Relaxed structures: PbTi2SnS6

In PbTi2SnS6, every Pb atom was replaced by Ca or Ba. Each began in the structure of PbTi2SnS6, and the atoms and the lattice relaxed within its symmetry.

BaTi2SnS6 (P4/mmm), held on the lattice of PbTi2SnS6, relaxed in PBE (VASP):
{"group": "P4/mmm", "cell": {"a": 4.759, "c": 9.516}, "sites": [["Ba", "1b", 0, 0, 0.5], ["S", "1c", 0.5, 0.5, 0], ["S", "1d", 0.5, 0.5, 0.5], ["S", "4i", 0, 0.5, 0.2403], ["Sn", "1a", 0, 0, 0], ["Ti", "2h", 0.5, 0.5, 0.2475]]}
